Relaxed structures: Mn2Ni3Ge

In Mn2Ni3Ge, one Ge atom in 4 was replaced by Al, Ga or Sb. All runs used one cell of 24 atoms, in which the atoms and the lattice relaxed.

Mn2Ni3Ge (R-3m), spin-polarized, relaxed in r2SCAN (our DFT code):
{"group": "R-3m", "cell": {"a": 4.831, "c": 11.22}, "sites": [["Ge", "3a", 0, 0, 0], ["Mn", "6c", 0, 0, 0.3766], ["Ni", "9d", 0, 0.5, 0.5]]}

Mn2Ni3Ge (R-3m), spin-polarized, relaxed in PBEsol (our DFT code):
{"group": "R-3m", "cell": {"a": 4.735, "c": 11.235}, "sites": [["Ge", "3a", 0, 0, 0], ["Mn", "6c", 0, 0, 0.3764], ["Ni", "9d", 0, 0.5, 0.5]]}

Mn2Ni3Ge (R-3m), spin-polarized, relaxed in GAM (VASP):
{"group": "R-3m", "cell": {"a": 4.864, "c": 11.47}, "sites": [["Ge", "3a", 0, 0, 0], ["Mn", "6c", 0, 0, 0.3756], ["Ni", "9d", 0, 0.5, 0.5]]}

Mn2Ni3Ge (R-3m), spin-polarized, relaxed in HSE06 (our DFT code):
{"group": "R-3m", "cell": {"a": 4.963, "c": 11.057}, "sites": [["Ge", "3a", 0, 0, 0], ["Mn", "6c", 0, 0, 0.3751], ["Ni", "9d", 0, 0.5, 0.5]]}

Mn2Ni3Ge (R-3m), spin-polarized, relaxed in HISS (our DFT code):
{"group": "R-3m", "cell": {"a": 4.989, "c": 10.968}, "sites": [["Ge", "3a", 0, 0, 0], ["Mn", "6c", 0, 0, 0.3745], ["Ni", "9d", 0, 0.5, 0.5]]}

Al substituting for Ge in Mn2Ni3Ge (R-3m), 1 in 4, spin-polarized, relaxed in r2SCAN (our DFT code):
{"group": "R-3m", "cell": {"a": 9.637, "c": 11.257}, "sites": [["Al", "3a", 0, 0, 0], ["Ge", "9e", 0, 0.5, 0], ["Mn", "6c", 0, 0, 0.3764], ["Mn", "18h", 0.0026, 0.5013, 0.6233], ["Ni", "18g", 0, 0.2499, 0.5], ["Ni", "18h", 0.0833, 0.1665, 0.1672]]}

Al substituting for Ge in Mn2Ni3Ge (R-3m), 1 in 4, spin-polarized, relaxed in PBEsol (our DFT code):
{"group": "R-3m", "cell": {"a": 9.455, "c": 11.257}, "sites": [["Al", "3a", 0, 0, 0], ["Ge", "9e", 0, 0.5, 0], ["Mn", "6c", 0, 0, 0.3763], ["Mn", "18h", 0.0019, 0.501, 0.6235], ["Ni", "18g", 0, 0.2502, 0.5], ["Ni", "18h", 0.0832, 0.1665, 0.1671]]}

Al substituting for Ge in Mn2Ni3Ge (R-3m), 1 in 4, spin-polarized, relaxed in GAM (VASP):
{"group": "R-3m", "cell": {"a": 9.722, "c": 11.499}, "sites": [["Al", "3a", 0, 0, 0], ["Ge", "9e", 0, 0.5, 0], ["Mn", "6c", 0, 0, 0.3757], ["Mn", "18h", 0.0001, 0.5, 0.3757], ["Ni", "18g", 0, 0.2501, 0.5], ["Ni", "18h", 0.0832, 0.1664, 0.1675]]}

Al substituting for Ge in Mn2Ni3Ge (R-3m), 1 in 4, spin-polarized, relaxed in HSE06 (our DFT code):
{"group": "R-3m", "cell": {"a": 9.914, "c": 11.089}, "sites": [["Al", "3a", 0, 0, 0], ["Ge", "9e", 0, 0.5, 0], ["Mn", "6c", 0, 0, 0.3753], ["Mn", "18h", 0.0013, 0.5007, 0.6246], ["Ni", "18g", 0, 0.2505, 0.5], ["Ni", "18h", 0.083, 0.166, 0.1672]]}

Al substituting for Ge in Mn2Ni3Ge (R-3m), 1 in 4, spin-polarized, relaxed in HISS (our DFT code):
{"group": "R-3m", "cell": {"a": 9.976, "c": 10.99}, "sites": [["Al", "3a", 0, 0, 0], ["Ge", "9e", 0, 0.5, 0], ["Mn", "6c", 0, 0, 0.3743], ["Mn", "18h", 0.001, 0.5005, 0.6251], ["Ni", "18g", 0, 0.2505, 0.5], ["Ni", "18h", 0.0832, 0.1663, 0.1673]]}

Ga substituting for Ge in Mn2Ni3Ge (R-3m), 1 in 4, spin-polarized, relaxed in r2SCAN (our DFT code):
{"group": "R-3m", "cell": {"a": 9.649, "c": 11.25}, "sites": [["Ga", "3a", 0, 0, 0], ["Ge", "9e", 0, 0.5, 0], ["Mn", "6c", 0, 0, 0.3768], ["Mn", "18h", 0.0014, 0.5007, 0.6233], ["Ni", "18g", 0, 0.2502, 0.5], ["Ni", "18h", 0.0831, 0.1663, 0.1682]]}

Ga substituting for Ge in Mn2Ni3Ge (R-3m), 1 in 4, spin-polarized, relaxed in PBEsol (our DFT code):
{"group": "R-3m", "cell": {"a": 9.468, "c": 11.254}, "sites": [["Ga", "3a", 0, 0, 0], ["Ge", "9e", 0, 0.5, 0], ["Mn", "6c", 0, 0, 0.3766], ["Mn", "18h", 0.0009, 0.5005, 0.6235], ["Ni", "18g", 0, 0.2503, 0.5], ["Ni", "18h", 0.0832, 0.1664, 0.168]]}

Ga substituting for Ge in Mn2Ni3Ge (R-3m), 1 in 4, spin-polarized, relaxed in GAM (VASP):
{"group": "R-3m", "cell": {"a": 9.734, "c": 11.513}, "sites": [["Ga", "3a", 0, 0, 0], ["Ge", "9e", 0, 0.5, 0], ["Mn", "6c", 0, 0, 0.3762], ["Mn", "18h", 0.0004, 0.5002, 0.3757], ["Ni", "18g", 0, 0.2501, 0.5], ["Ni", "18h", 0.0833, 0.1666, 0.1686]]}

Ga substituting for Ge in Mn2Ni3Ge (R-3m), 1 in 4, spin-polarized, relaxed in HSE06 (our DFT code):
{"group": "R-3m", "cell": {"a": 9.921, "c": 11.093}, "sites": [["Ga", "3a", 0, 0, 0], ["Ge", "9e", 0, 0.5, 0], ["Mn", "6c", 0, 0, 0.3755], ["Mn", "18h", 0.001, 0.5005, 0.6247], ["Ni", "18g", 0, 0.2506, 0.5], ["Ni", "18h", 0.083, 0.1661, 0.1687]]}

Ga substituting for Ge in Mn2Ni3Ge (R-3m), 1 in 4, spin-polarized, relaxed in HISS (our DFT code):
{"group": "R-3m", "cell": {"a": 9.976, "c": 10.997}, "sites": [["Ga", "3a", 0, 0, 0], ["Ge", "9e", 0, 0.5, 0], ["Mn", "6c", 0, 0, 0.3746], ["Mn", "18h", 0.0009, 0.5004, 0.6254], ["Ni", "18g", 0, 0.2506, 0.5], ["Ni", "18h", 0.0832, 0.1663, 0.1688]]}

Sb substituting for Ge in Mn2Ni3Ge (R-3m), 1 in 4, spin-polarized, relaxed in r2SCAN (our DFT code):
{"group": "R-3m", "cell": {"a": 9.726, "c": 11.387}, "sites": [["Ge", "9e", 0, 0.5, 0], ["Mn", "6c", 0, 0, 0.3791], ["Mn", "18h", 0.0063, 0.5031, 0.377], ["Ni", "18g", 0, 0.2496, 0.5], ["Ni", "18h", 0.084, 0.168, 0.1744], ["Sb", "3a", 0, 0, 0]]}

Sb substituting for Ge in Mn2Ni3Ge (R-3m), 1 in 4, spin-polarized, relaxed in PBEsol (our DFT code):
{"group": "R-3m", "cell": {"a": 9.509, "c": 11.429}, "sites": [["Ge", "9e", 0, 0.5, 0], ["Mn", "6c", 0, 0, 0.3793], ["Mn", "18h", 0.0067, 0.5033, 0.3768], ["Ni", "18g", 0, 0.2499, 0.5], ["Ni", "18h", 0.0837, 0.1674, 0.1747], ["Sb", "3a", 0, 0, 0]]}

Sb substituting for Ge in Mn2Ni3Ge (R-3m), 1 in 4, spin-polarized, relaxed in GAM (VASP):
{"group": "R-3m", "cell": {"a": 9.794, "c": 11.601}, "sites": [["Ge", "9e", 0, 0.5, 0], ["Mn", "6c", 0, 0, 0.3772], ["Mn", "18h", 0.0042, 0.5021, 0.3759], ["Ni", "18g", 0, 0.2499, 0.5], ["Ni", "18h", 0.0839, 0.1678, 0.1722], ["Sb", "3a", 0, 0, 0]]}

Sb substituting for Ge in Mn2Ni3Ge (R-3m), 1 in 4, spin-polarized, relaxed in HSE06 (our DFT code):
{"group": "R-3m", "cell": {"a": 9.975, "c": 11.224}, "sites": [["Ge", "9e", 0, 0.5, 0], ["Mn", "6c", 0, 0, 0.3776], ["Mn", "18h", 0.006, 0.503, 0.3753], ["Ni", "18g", 0, 0.2499, 0.5], ["Ni", "18h", 0.0841, 0.1682, 0.174], ["Sb", "3a", 0, 0, 0]]}

Sb substituting for Ge in Mn2Ni3Ge (R-3m), 1 in 4, spin-polarized, relaxed in HISS (our DFT code):
{"group": "R-3m", "cell": {"a": 10.025, "c": 11.136}, "sites": [["Ge", "9e", 0, 0.5, 0], ["Mn", "6c", 0, 0, 0.3769], ["Mn", "18h", 0.0059, 0.503, 0.3745], ["Ni", "18g", 0, 0.2498, 0.5], ["Ni", "18h", 0.0842, 0.1683, 0.1741], ["Sb", "3a", 0, 0, 0]]}
